Trigonal Cu3NbSe3S from first principles

This crystal was modelled from Cu3TaS4 (P-43m) by replacing 75% of the S by Se in an ordered pattern, then replacing Ta by Nb.

Structure relaxed by PBEsol in the program VASP. Also run on that structure: the hybrid HSE06 (VASP). Relaxed separately: the machine-learned potential PET-OMat-S and revPBE (GPAW).

Computing times, on virtual CPUs of a shared server
Method | k-points | One run
PBEsol (VASP) | 7×7×7 | not given
revPBE (GPAW) | 7×7×7 | 2.9 min on 2 CPUs
HSE06 (VASP) | 4×4×4 | not given
PET-OMat-S | n/a | under 1 s on 1 CPU
One run is the wall time to compute the 8-atom cell from scratch, at fixed geometry with those k-points, plus any analysis of its bands, orbitals and charges, which differs between methods.

The formation energy's elemental references include the S8 molecule.

Trigonal, R3m (No. 160, hexagonal axes), with a = 7.782 Å, c = 9.786 Å
Se 9b (0.0095, 0.5048, 0.252)
S 3a (0, 0, 0.235)
Cu 9b (0.3274, 0.1637, 0.169)
Nb 3a (0, 0, 0.999)

Band gap (eV): PBEsol gives 1.35, HSE06 gives 2.20, revPBE gives 1.42
Formation energy (eV/atom): PBEsol gives −0.529, PET-OMat-S gives −0.540, revPBE gives −0.542
Volume per atom (Å³): PBEsol gives 21.39, PET-OMat-S gives 22.55, revPBE gives 23.92
Bulk modulus (GPa): PET-OMat-S gives 36
Harmonic-mean electron mass (m_e): PBEsol gives 1.080
Harmonic-mean hole mass (m_e): PBEsol gives 0.57

In PBEsol the gap is indirect; the valence edge is mainly Cu d and Se p. mBJ in the program VASP has no result, as it failed a test of convergence.

At 0 K, PET-OMat-S finds no imaginary vibration in a supercell of 64 atoms.